Relaxed structures: FeNiAu2

Superlattices of FeNiAu2 and RuNiAu2 were built with (001) interfaces. Each has n planes of Fe and then n of Ru, and n was varied. Each stands free: its atoms and lattice relaxed, so the two kinds of layer share one in-plane lattice. The two pure crystals are given unstrained, in the same structure.

FeNiAu2 (P4mm), spin-polarized, relaxed in r2SCAN (VASP) (doubtful: it relaxed to a cell whose proportions differ from the given one's by over 8%):
{"group": "P4mm", "cell": {"a": 2.914, "c": 6.866}, "sites": [["Au", "1a", 0, 0, 0.4603], ["Au", "1b", 0.5, 0.5, 0.7683], ["Fe", "1a", 0, 0, 0.0283], ["Ni", "1b", 0.5, 0.5, 0.2116]]}

FeRuNi2Au4 (P4mm), 1 + 1 superlattice, spin-polarized, relaxed in r2SCAN (VASP) (doubtful):
{"group": "P4mm", "cell": {"a": 2.843, "c": 14.659}, "sites": [["Au", "1a", 0, 0, 0.2371], ["Au", "1a", 0, 0, 0.7258], ["Au", "1b", 0.5, 0.5, 0.3865], ["Au", "1b", 0.5, 0.5, 0.874], ["Fe", "1a", 0, 0, 0.5133], ["Ni", "1b", 0.5, 0.5, 0.1153], ["Ni", "1b", 0.5, 0.5, 0.6041], ["Ru", "1a", 0, 0, 0.0125]]}

FeRuNi2Au4 (P4mm), 2 + 2 superlattice, spin-polarized, relaxed in PBEsol (VASP):
{"group": "P4mm", "cell": {"a": 2.741, "c": 30.304}, "sites": [["Au", "1a", 0, 0, 0.1162], ["Au", "1a", 0, 0, 0.3706], ["Au", "1a", 0, 0, 0.6165], ["Au", "1a", 0, 0, 0.8623], ["Au", "1b", 0.5, 0.5, 0.1899], ["Au", "1b", 0.5, 0.5, 0.4447], ["Au", "1b", 0.5, 0.5, 0.6903], ["Au", "1b", 0.5, 0.5, 0.9357], ["Fe", "1a", 0, 0, 0.5074], ["Fe", "1a", 0, 0, 0.7529], ["Ni", "1b", 0.5, 0.5, 0.0549], ["Ni", "1b", 0.5, 0.5, 0.3092], ["Ni", "1b", 0.5, 0.5, 0.5554], ["Ni", "1b", 0.5, 0.5, 0.8011], ["Ru", "1a", 0, 0, 0.0037], ["Ru", "1a", 0, 0, 0.2578]]}

RuNiAu2 (P4mm), relaxed in r2SCAN (VASP) (doubtful: the cells may be in different spin or electronic states, so their differences needn't come from the stated change):
{"group": "P4mm", "cell": {"a": 2.749, "c": 7.837}, "sites": [["Au", "1a", 0, 0, 0.4638], ["Au", "1b", 0.5, 0.5, 0.7566], ["Ni", "1b", 0.5, 0.5, 0.2235], ["Ru", "1a", 0, 0, 0.0246]]}
